Mn2Zr2O7 (Ima2)

The starting structure is that of Cd2Nb2O7 (Ima2), with Cd replaced by Mn, and Nb replaced by Zr.

VASP relaxed the atoms and the lattice in PBE+U, with PBE PAW potentials (O, Mn_pv, Zr_sv), a 520 eV cutoff, Gaussian smearing of 0.05 eV, U = 3.9 eV on Mn d and 4×4×4 k-points along the computed cell's own vectors. r2SCAN was run once at that geometry, with no U, from the same starting spins. The spins are collinear and spin–orbit coupling is left out, so no moment has an orbital part. An atom's moment is the part within a sphere round it, so the atoms' moments needn't add up to the cell's. In a test, such moments on V to Ni lay typically 0.2 to 0.4 μB from measured ordered moments. In a test, a search of spin orders like the one below ended with antiparallel spins for three in four known antiferromagnets, and with parallel ones for seven in eight ferromagnets.

Computing times, on virtual CPUs of a shared server
Method | k-points | Work | Runs | Total CPU time
PBE+U (VASP) | 4×4×4 | 1 cell of 22 atoms, relaxed | 8 | 4.5 h
r2SCAN (VASP) | 4×4×4 | 1 cell of 22 atoms, fixed geometry | 1 | 67 min
A total includes any relaxation, mostly from another method's geometry, and further runs for band edges, spin states, other properties or references, whose cells and meshes can differ.

A machine-learned potential finds that the relaxed structure, once disturbed, distorts and gains about 181 meV per atom or more. The PBE+U formation energy is against the pure elements, each relaxed by the same method but with no U on Mn. It includes the fitted corrections of Wang et al. (2021) that the Materials Project uses: −0.687 eV for each O and −1.668 eV for each Mn. In a test on known compounds, such values lay typically 0.05 eV per atom from measured enthalpies, and over 0.18 in one case of ten. It doesn't show whether the crystal is stable against other compounds.

The crystal is orthorhombic, Ima2 (No. 46), with a = 7.121 Å, b = 10.731 Å, c = 7.996 Å. These and the sites are of the conventional cell, and the computed one has 22 atoms.

Element | Site | Position | Spin moment in PBE+U (μB) | Spin moment in r2SCAN (μB)
O | 8c | 0.0440, 0.3849, 0.2670 | −0.09 | −0.01
O | 4b | 1/4, 0.5681, 0.0615 | −0.11 | −0.01
O | 4b | 1/4, 0.5737, 0.4485 | 0.00 | 0.02
O | 4b | 1/4, 0.1963, 0.4838 | −0.10 | −0.06
O | 8c | 0.0149, 0.1371, 0.1847 | −0.01 | 0.00
Mn | 4b | 1/4, 0.7153, 0.2500 | 4.64 | 4.56
Mn | 4a | 0, 0, 0.6016 | 3.46 | 3.10
Zr | 4b | 1/4, 0.2376, 0.2369 | 0.02 | 0.02
Zr | 4a | 0, 0, 0.0144 | 0.02 | 0.02

Property | Method and value
Net spin moment of the 22-atom cell | PBE+U gives 16.00 μB, r2SCAN gives 16.00 μB
Formation energy | PBE+U gives −2.698 eV/atom
Volume | PBE+U gives 13.89 Å³ per atom

In PBE+U the state given has parallel spins, and a gap at the computed k-points. Its spins started with sizes of 5 μB on Mn. The crystal was first relaxed from a start with parallel spins, and two other patterns of signs were then tried at that geometry. The first state is the one given. The nearest other had antiparallel spins that don't cancel, with a net moment of 4.00 μB for this cell, and lay 19 meV per atom of Mn above it. An order that wasn't tried may lie lower. The relaxation kept the symmetry of the atoms and their starting spins. Any distortions of under 0.02 Å were then averaged out.